Crystal record: InSbS2 (R-3m)

InSbS2 was built from CuSbS2 (R-3m; itself made from MgS by substitution) by replacing Cu by In.

Method
The geometry is from PBEsol (VASP, 520 eV cutoff) under symmetry constraints. Values from the machine-learned potential PET-OMAD-S follow a separate relaxation.

Computing times, on virtual CPUs of a shared server
Method | k-points | One run
PBEsol (VASP) | 11×11×11 | 3.4 min on 1 CPU
PET-OMAD-S | n/a | under 1 s on 1 CPU
One run is the wall time to compute the 4-atom cell from scratch, at fixed geometry with those k-points, plus any analysis of its bands, orbitals and charges, which differs between methods.

A machine-learned potential finds that this structure, once disturbed, distorts and gains at least 19 meV per atom. The formation energy's elemental references include the S8 molecule.

Structure
data_InSbS2
_symmetry_space_group_name_H-M 'R-3m'
_symmetry_Int_Tables_number 166
_cell_length_a 3.988
_cell_length_b 3.988
_cell_length_c 20.592
_cell_angle_alpha 90
_cell_angle_beta 90
_cell_angle_gamma 120
loop_
_atom_site_label
_atom_site_fract_x
_atom_site_fract_y
_atom_site_fract_z
S1 0 0 0.2423
In1 0 0 0
Sb1 0 0 0.5

In has 6 S at 2.97 Å; Sb has 6 S at 2.78 Å.

Stability
At 0 K, PET-OMAD-S finds no imaginary vibration in a supercell of 16 atoms.

Properties
Formation energy (eV/atom): PBEsol gives −0.293, PET-OMAD-S gives −0.296
Volume per atom (Å³): PBEsol gives 23.64, PET-OMAD-S gives 23.64
Bulk modulus (GPa): PET-OMAD-S gives 51

It has no band gap in PBEsol. Local-orbital PBE in the program CP2K disagrees on the volume per atom, giving 25.53 Å³.